Relaxed structures from a DFT study of Ru on Hf's site in HfO2 (P42/nmc)

They can include metastable forms and reference structures, such as a clean host or a free molecule. Learned potentials proposed many of the starting structures, and made any amorphous part.

A periodic cell (19 Hf, 40 O and 1 Ru atoms, charge -4), relaxed in DD-RSH-CAM:
60
Lattice="3.5764 7.1528 -5.2019 3.5764 7.1528 5.2019 7.1528 -3.5764 -5.2019" pbc="T T T"
O 9.797 2.508 -8.136
O 8.114 4.506 -7.532
Hf 9.917 4.514 -6.602
Hf 6.365 4.459 -6.41
O 6.534 2.596 -5.605
O 9.589 2.783 -5.601
O 9.573 6.28 -5.643
O 13.418 9.703 -5.497
O 6.315 6.343 -5.44
O 8.063 8.186 -5.086
O 4.686 4.403 -4.934
O 8.248 0.854 -4.784
O 7.872 4.522 -4.809
O 11.241 8.036 -4.807
Hf 8.057 -1.04 -4
Hf 8.041 6.423 -4.013
Hf 4.313 2.636 -3.867
Hf 8.055 2.689 -3.902
Hf 4.499 6.215 -3.874
Hf 8.011 9.892 -3.877
Hf 11.625 9.856 -3.945
Hf 11.692 6.234 -3.821
O 6.322 -0.692 -2.959
O 9.771 6.069 -2.959
O 6.166 2.667 -2.947
O 9.949 2.708 -2.941
O 6.304 6.043 -2.939
O 9.868 9.952 -2.922
O 6.215 10.06 -2.916
O 2.666 2.779 -2.666
O 4.329 7.999 -2.612
O 8.162 8.092 -2.622
O 4.434 0.91 -2.405
O 4.414 4.479 -2.324
O 11.565 7.951 -2.292
O 8.131 11.616 -2.331
O 8.063 1.174 -2.183
O 8.047 4.206 -2.207
Hf 6.218 4.519 -1.448
Hf 9.739 8.036 -1.425
Hf 6.33 11.604 -1.448
Hf 2.697 0.904 -1.333
Hf 6.258 0.983 -1.31
Hf 9.845 4.412 -1.315
Hf 2.595 4.494 -1.199
O 10.052 6.265 -0.42
O 6.241 2.844 -0.296
O 2.634 2.608 -0.217
O 6.352 6.032 -0.075
Ru 6.254 8.075 -0.026
O 6.157 10.12 -0.041
O 0.874 0.777 0.126
O 4.19 8.086 0.207
O 8.32 8.062 0.186
O 4.259 4.559 0.281
O 8.382 4.504 0.359
Hf 4.643 6.342 1.322
Hf 8.001 6.333 1.336
O 6.307 6.17 2.508
O 4.522 8.051 2.811

A periodic cell (19 Hf, 40 O and 1 Ru atoms, charge -2), relaxed in DD-RSH-CAM:
60
Lattice="3.5764 7.1528 -5.2019 3.5764 7.1528 5.2019 7.1528 -3.5764 -5.2019" pbc="T T T"
O 9.861 2.729 -8.077
O 8.054 4.477 -7.497
Hf 9.994 4.49 -6.599
Hf 6.333 4.448 -6.385
O 6.354 2.6 -5.513
O 9.741 2.76 -5.512
O 9.844 6.228 -5.518
O 6.276 6.331 -5.51
O 13.49 9.727 -5.482
O 8.171 0.865 -4.853
O 4.643 4.442 -4.944
O 7.927 4.497 -4.854
O 8.119 8.062 -4.936
O 11.378 8.106 -4.837
Hf 8.096 -0.944 -3.899
Hf 4.401 2.694 -3.905
Hf 8.05 2.681 -3.896
Hf 4.477 6.24 -3.928
Hf 8.001 6.306 -3.895
Hf 11.599 6.292 -3.938
Hf 8.041 9.852 -3.931
Hf 11.623 9.831 -3.82
O 6.236 5.943 -3.007
O 6.284 10.148 -3.007
O 6.302 -0.941 -2.904
O 2.632 2.573 -2.901
O 9.886 2.637 -2.924
O 6.214 2.729 -2.925
O 9.797 6.306 -2.907
O 9.808 9.783 -2.874
O 4.333 4.4 -2.357
O 7.903 8.028 -2.354
O 4.616 8.056 -2.356
O 8.189 11.691 -2.359
O 4.515 0.923 -2.328
O 8.012 1.012 -2.256
O 8.088 4.355 -2.257
O 11.617 8.04 -2.295
Hf 6.185 4.465 -1.471
Hf 6.336 11.624 -1.467
Hf 2.685 0.894 -1.412
Hf 9.679 8.022 -1.397
Hf 6.264 0.948 -1.229
Hf 9.837 4.413 -1.229
Hf 2.61 4.49 -1.188
Ru 6.261 8.043 -0.899
O 2.672 2.609 -0.308
O 6.191 2.787 -0.277
O 9.833 6.285 -0.315
O 6.343 6.008 -0.216
O 6.184 10.076 -0.219
O 0.827 0.876 0.266
O 4.302 4.497 0.258
O 4.472 8.035 0.28
O 8.048 8.054 0.281
O 8.303 4.404 0.368
Hf 4.546 6.244 1.298
Hf 8.076 6.219 1.261
O 6.314 6.369 2.301
O 4.432 8.021 2.874

A periodic cell (19 Hf, 40 O and 1 Ru atoms, charge -4), relaxed in DD-RSH-CAM:
60
Lattice="3.5764 7.1528 -5.2019 3.5764 7.1528 5.2019 7.1528 -3.5764 -5.2019" pbc="T T T"
O 9.838 2.13 -8.357
O 8.229 4.412 -7.655
Hf 6.307 4.476 -6.479
Hf 9.826 4.703 -6.367
O 9.51 2.738 -5.782
O 13.704 9.747 -5.662
O 6.537 2.651 -5.636
O 6.14 6.242 -5.467
O 9.666 6.518 -5.328
O 8.036 4.609 -4.973
O 11.626 8.147 -5.048
O 8.02 0.775 -4.907
O 4.706 4.308 -4.877
O 7.683 8.042 -4.757
Hf 8.094 2.688 -4.061
Hf 4.495 6.229 -4.022
Hf 11.598 6.334 -4.029
Hf 8.013 9.848 -3.956
Hf 8.065 -0.991 -3.774
Hf 11.577 9.797 -3.789
Hf 4.373 2.622 -3.688
Hf 8.046 6.334 -3.732
O 9.885 2.943 -3.162
O 6.336 2.655 -2.955
O 9.78 10.208 -2.975
O 6.192 6.028 -2.875
O 9.927 5.998 -2.864
O 6.227 -0.684 -2.798
O 6.309 9.896 -2.783
O 2.5 2.674 -2.732
O 4.073 7.82 -2.593
O 8.219 1.141 -2.405
O 8.35 8.015 -2.435
O 11.412 8.067 -2.39
O 8.033 4.459 -2.339
O 8.04 11.828 -2.26
O 4.455 4.214 -2.186
O 4.492 1.191 -2.093
Hf 9.887 4.343 -1.464
Hf 6.436 0.983 -1.439
Hf 2.592 4.467 -1.332
Hf 6.268 4.501 -1.337
Ru 5.309 8.838 -1.293
Hf 2.704 0.927 -1.175
Hf 6.29 11.459 -1.228
Hf 9.783 7.93 -1.106
O 6.081 2.663 -0.276
O 2.669 2.728 -0.187
O 9.809 6.079 -0.234
O 6.335 6.027 -0.02
O 6.388 9.886 0.048
O 1.001 0.928 0.244
O 8.169 4.245 0.167
O 4.222 4.568 0.346
O 4.281 8.015 0.302
O 8.342 8.002 0.506
Hf 8.102 6.058 1.17
Hf 4.692 6.247 1.43
O 6.504 6.251 2.457
O 4.595 7.827 2.897

A periodic cell (20 Hf and 40 O atoms), relaxed in HSE06:
60
Lattice="3.5764 7.1528 -5.2019 3.5764 7.1528 5.2019 7.1528 -3.5764 -5.2019" pbc="T T T"
O 9.835 2.721 -8.083
O 8.031 4.467 -7.521
Hf 6.255 4.477 -6.491
Hf 9.839 4.469 -6.513
O 6.25 2.687 -5.478
O 9.845 2.677 -5.478
O 6.269 6.255 -5.47
O 9.831 6.258 -5.478
O 13.407 9.84 -5.483
O 8.032 0.897 -4.927
O 4.454 4.47 -4.925
O 8.061 4.467 -4.927
O 8.037 8.049 -4.934
O 11.639 8.043 -4.922
Hf 8.049 -0.893 -3.902
Hf 4.471 2.681 -3.899
Hf 8.046 2.682 -3.899
Hf 4.469 6.26 -3.903
Hf 8.043 6.257 -3.902
Hf 11.622 6.259 -3.898
Hf 8.047 9.833 -3.903
Hf 11.622 9.835 -3.906
O 6.259 -0.928 -2.879
O 9.832 2.647 -2.876
O 2.677 2.652 -2.868
O 6.26 2.716 -2.876
O 6.255 6.218 -2.873
O 9.833 6.292 -2.879
O 9.833 9.795 -2.88
O 6.261 9.875 -2.873
O 4.486 0.903 -2.332
O 8.027 0.888 -2.322
O 4.454 4.463 -2.324
O 8.066 4.475 -2.323
O 4.49 8.047 -2.335
O 8.027 8.045 -2.335
O 11.639 8.048 -2.319
O 8.064 11.629 -2.324
Hf 2.682 0.894 -1.311
Hf 6.252 0.89 -1.29
Hf 2.686 4.464 -1.289
Hf 6.258 4.474 -1.313
Hf 9.841 4.474 -1.29
Hf 6.258 8.047 -1.285
Hf 9.831 8.048 -1.311
Hf 6.259 11.62 -1.313
O 2.673 2.685 -0.268
O 6.264 2.677 -0.281
O 6.258 6.261 -0.266
O 9.84 6.259 -0.276
O 6.26 9.832 -0.266
O 0.903 0.891 0.268
O 4.486 4.47 0.277
O 8.03 4.474 0.28
O 4.463 8.049 0.271
O 8.054 8.044 0.27
Hf 4.468 6.259 1.303
Hf 8.046 6.258 1.304
O 6.262 6.288 2.334
O 4.455 8.037 2.871

A periodic cell (20 Hf and 40 O atoms), relaxed in DD-RSH-CAM:
60
Lattice="3.5764 7.1528 -5.2019 3.5764 7.1528 5.2019 7.1528 -3.5764 -5.2019" pbc="T T T"
O 9.836 2.723 -8.088
O 8.031 4.473 -7.522
Hf 6.26 4.475 -6.489
Hf 9.84 4.466 -6.523
O 6.249 2.681 -5.486
O 9.847 2.683 -5.486
O 6.269 6.262 -5.479
O 9.835 6.253 -5.487
O 13.405 9.833 -5.488
O 8.045 0.897 -4.923
O 4.464 4.474 -4.923
O 8.05 4.467 -4.923
O 8.052 8.048 -4.931
O 11.629 8.043 -4.922
Hf 8.052 -0.891 -3.908
Hf 4.473 2.682 -3.91
Hf 8.047 2.682 -3.901
Hf 4.468 6.261 -3.903
Hf 8.043 6.255 -3.908
Hf 11.623 6.262 -3.903
Hf 8.051 9.833 -3.903
Hf 11.624 9.835 -3.91
O 6.262 -0.929 -2.887
O 9.838 2.647 -2.884
O 2.684 2.652 -2.878
O 6.257 2.718 -2.885
O 6.259 6.218 -2.882
O 9.833 6.294 -2.886
O 9.835 9.795 -2.886
O 6.26 9.877 -2.882
O 4.489 0.897 -2.334
O 8.028 0.896 -2.321
O 4.452 4.468 -2.322
O 8.068 4.468 -2.321
O 4.492 8.046 -2.333
O 8.028 8.048 -2.333
O 11.642 8.044 -2.32
O 8.067 11.626 -2.322
Hf 2.684 0.894 -1.323
Hf 6.256 0.893 -1.286
Hf 2.683 4.465 -1.287
Hf 6.261 4.47 -1.321
Hf 9.841 4.471 -1.286
Hf 6.26 8.047 -1.281
Hf 9.833 8.051 -1.321
Hf 6.259 11.624 -1.321
O 2.675 2.678 -0.277
O 6.268 2.684 -0.286
O 6.257 6.255 -0.278
O 9.838 6.264 -0.285
O 6.263 9.838 -0.278
O 0.89 0.892 0.27
O 4.478 4.467 0.279
O 8.042 4.474 0.28
O 8.047 8.044 0.269
O 4.471 8.05 0.269
Hf 4.469 6.259 1.292
Hf 8.048 6.256 1.299
O 6.259 6.289 2.323
O 4.454 8.044 2.869

A periodic cell (19 Hf, 40 O and 1 Ru atoms, charge +4), relaxed in HSE06:
60
Lattice="3.5764 7.1528 -5.2019 3.5764 7.1528 5.2019 7.1528 -3.5764 -5.2019" pbc="T T T"
O 9.934 2.861 -8.008
O 9.988 6.02 -7.922
O 7.957 4.416 -7.598
Hf 6.202 4.374 -6.509
Hf 9.692 4.439 -6.46
O 6.2 6.172 -5.538
O 6.195 2.668 -5.369
O 9.914 2.701 -5.377
O 13.339 9.903 -5.415
O 9.81 6.206 -5.309
O 8.06 4.408 -5.05
O 8.042 0.951 -5.041
O 11.752 7.949 -4.978
O 7.937 8.041 -4.739
Hf 8.124 -0.804 -3.956
Hf 4.465 6.115 -4.026
Hf 7.978 6.155 -3.959
Hf 8.06 9.979 -4.026
Hf 8.049 2.681 -3.863
Hf 11.623 9.838 -3.933
Hf 4.494 2.645 -3.823
Hf 4.604 -0.906 -3.744
Hf 11.493 6.284 -3.737
O 6.214 5.962 -2.97
O 6.313 10.134 -2.97
O 2.654 2.499 -2.947
O 9.826 2.58 -2.814
O 6.273 2.78 -2.808
O 9.735 9.657 -2.796
O 9.679 6.502 -2.715
O 4.392 4.381 -2.458
O 8.133 11.719 -2.46
O 7.962 0.918 -2.411
O 8.139 4.443 -2.417
O 11.715 8.099 -2.392
O 4.605 0.836 -2.233
O 7.6 8.019 -2.067
O 4.897 8.087 -2.116
Hf 6.264 4.38 -1.448
Hf 6.26 11.716 -1.448
Hf 2.676 0.892 -1.324
Hf 2.745 4.562 -1.307
Hf 6.349 0.812 -1.174
Hf 9.752 4.552 -1.176
Hf 9.977 8.077 -1.244
Ru 6.229 8.053 -1.053
O 6.178 6.45 -0.409
O 6.305 9.654 -0.405
O 2.749 2.763 -0.335
O 6.332 2.616 -0.21
O 9.875 6.304 -0.107
O 4.666 4.584 0.12
O 7.851 11.506 0.121
O 7.912 4.58 0.217
O 7.954 7.99 0.341
O 4.594 8.111 0.338
O 1.01 0.895 0.431
Hf 4.454 6.291 1.372
O 6.29 6.449 2.25
O 4.335 8.106 2.954

A periodic cell (19 Hf, 40 O and 1 Ru atoms, charge +3, net moment 1 μB), relaxed in HSE06:
60
Lattice="3.5764 7.1528 -5.2019 3.5764 7.1528 5.2019 7.1528 -3.5764 -5.2019" pbc="T T T"
O 9.938 2.837 -8.006
O 9.978 6.027 -7.944
O 8.003 4.407 -7.576
Hf 6.249 4.401 -6.52
Hf 9.805 4.436 -6.434
O 6.22 6.189 -5.536
O 6.2 2.704 -5.376
O 9.9 2.659 -5.381
O 13.331 9.903 -5.406
O 9.818 6.237 -5.331
O 7.994 0.937 -5.015
O 8.103 4.424 -5.018
O 11.764 7.954 -4.959
O 7.955 8.047 -4.833
Hf 4.47 6.14 -4.002
Hf 7.979 6.182 -3.953
Hf 8.05 9.955 -4.005
Hf 8.117 -0.822 -3.947
Hf 8.048 2.681 -3.868
Hf 11.624 9.836 -3.905
Hf 4.49 2.661 -3.821
Hf 11.483 6.278 -3.764
O 6.219 5.911 -2.991
O 6.303 10.189 -2.993
O 2.64 2.524 -2.946
O 9.821 2.582 -2.811
O 6.275 2.783 -2.809
O 9.731 9.681 -2.8
O 9.689 6.494 -2.741
O 7.956 0.923 -2.381
O 4.39 4.361 -2.402
O 8.14 4.441 -2.385
O 11.668 8.11 -2.373
O 8.133 11.736 -2.4
O 4.597 0.863 -2.279
O 7.635 8.031 -2.147
O 4.875 8.074 -2.147
Hf 6.267 4.389 -1.419
Hf 6.253 11.707 -1.419
Hf 2.682 0.893 -1.328
Hf 2.694 4.536 -1.321
Hf 6.319 0.837 -1.183
Hf 9.775 4.527 -1.184
Hf 9.871 8.081 -1.228
Ru 6.255 8.048 -1.053
O 6.202 6.439 -0.406
O 6.31 9.656 -0.405
O 2.729 2.75 -0.335
O 6.343 2.615 -0.204
O 9.858 6.278 -0.129
O 4.682 4.56 0.176
O 7.907 4.566 0.24
O 7.838 11.534 0.177
O 8.012 8.001 0.306
O 4.506 8.094 0.309
O 0.995 0.893 0.37
Hf 8.188 6.243 1.437
Hf 4.453 6.278 1.378
O 6.302 6.426 2.253
O 4.345 8.082 2.925

A periodic cell (19 Hf, 40 O and 1 Ru atoms, charge +4), relaxed in DD-RSH-CAM:
60
Lattice="3.5764 7.1528 -5.2019 3.5764 7.1528 5.2019 7.1528 -3.5764 -5.2019" pbc="T T T"
O 9.905 2.897 -8.082
O 9.976 6.014 -7.911
O 7.908 4.428 -7.619
Hf 9.632 4.396 -6.554
Hf 6.164 4.428 -6.501
Hf 9.899 7.886 -6.3
O 6.03 2.63 -5.459
O 10.066 2.732 -5.463
O 6.204 6.231 -5.514
O 13.293 9.904 -5.494
O 9.894 6.068 -5.28
O 8.084 1.009 -5.081
O 8.012 4.352 -5.082
O 11.72 7.931 -4.983
O 8.102 7.992 -4.745
Hf 8.084 -0.744 -3.958
Hf 8.012 6.105 -3.96
Hf 4.484 6.174 -4.008
Hf 11.624 9.836 -4.018
Hf 8.038 9.92 -4.008
Hf 4.47 2.745 -3.888
Hf 8.047 2.681 -3.823
Hf 4.564 -0.897 -3.712
Hf 11.531 6.264 -3.713
O 6.254 5.959 -2.997
O 6.267 10.138 -2.998
O 9.845 2.511 -2.9
O 2.692 2.57 -2.88
O 6.249 2.854 -2.898
O 9.768 9.628 -2.875
O 9.695 6.505 -2.71
O 4.402 4.447 -2.474
O 8.118 11.65 -2.474
O 7.909 0.942 -2.417
O 8.187 4.422 -2.42
O 11.764 8.094 -2.418
O 4.609 0.772 -2.199
O 7.601 8.045 -1.961
O 4.928 8.061 -1.972
Hf 6.285 4.38 -1.474
Hf 6.234 11.715 -1.475
Hf 2.681 0.893 -1.382
Hf 10.039 8.121 -1.351
Hf 2.778 4.506 -1.3
Hf 9.771 4.631 -1.1
Ru 6.259 8.048 -0.915
O 6.192 6.378 -0.397
O 6.322 9.719 -0.392
O 6.378 2.615 -0.291
O 2.743 2.706 -0.31
O 9.779 6.447 -0.078
O 4.651 4.489 0.111
O 7.868 11.604 0.111
O 7.949 4.59 0.217
O 0.846 0.948 0.452
O 7.668 8.013 0.523
O 4.85 8.082 0.519
Hf 4.471 6.195 1.312
O 6.249 6.377 2.317
O 4.332 8.171 3

A periodic cell (19 Hf, 40 O and 1 Ru atoms, charge +3, net moment 1 μB), relaxed in DD-RSH-CAM:
60
Lattice="3.5764 7.1528 -5.2019 3.5764 7.1528 5.2019 7.1528 -3.5764 -5.2019" pbc="T T T"
O 9.94 2.844 -8.007
O 9.975 6.018 -7.947
O 7.994 4.408 -7.57
Hf 6.239 4.406 -6.521
Hf 9.78 4.442 -6.429
O 6.219 6.189 -5.536
O 6.213 2.709 -5.384
O 9.883 2.657 -5.384
O 13.331 9.896 -5.412
O 9.813 6.243 -5.337
O 7.986 0.934 -5.01
O 8.109 4.432 -5.01
O 11.753 7.953 -4.957
O 7.953 8.053 -4.82
Hf 4.467 6.137 -4.007
Hf 8.051 9.959 -4.006
Hf 8.111 -0.823 -3.947
Hf 8.047 2.683 -3.869
Hf 7.984 6.189 -3.947
Hf 11.625 9.836 -3.911
Hf 4.494 2.658 -3.827
Hf 11.489 6.27 -3.767
O 2.646 2.515 -2.954
O 6.217 5.91 -2.995
O 6.302 10.186 -2.997
O 9.823 2.577 -2.813
O 6.271 2.788 -2.813
O 9.732 9.673 -2.805
O 9.696 6.498 -2.744
O 7.957 0.922 -2.38
O 4.388 4.364 -2.411
O 8.139 4.442 -2.381
O 11.678 8.108 -2.369
O 8.131 11.73 -2.411
O 4.596 0.85 -2.266
O 7.628 8.018 -2.125
O 4.894 8.079 -2.126
Hf 6.266 4.387 -1.428
Hf 6.253 11.708 -1.427
Hf 2.683 0.895 -1.333
Hf 2.703 4.536 -1.318
Hf 6.321 0.843 -1.18
Hf 9.774 4.523 -1.181
Hf 9.89 8.077 -1.227
Ru 6.26 8.047 -1.052
O 6.219 6.457 -0.407
O 6.304 9.638 -0.408
O 2.726 2.753 -0.335
O 6.343 2.623 -0.21
O 9.86 6.275 -0.135
O 4.677 4.569 0.166
O 7.919 4.565 0.245
O 7.842 11.526 0.166
O 8.026 8.008 0.318
O 4.493 8.086 0.316
O 0.991 0.889 0.382
Hf 8.183 6.249 1.435
Hf 4.448 6.285 1.376
O 6.297 6.425 2.249
O 4.347 8.089 2.936
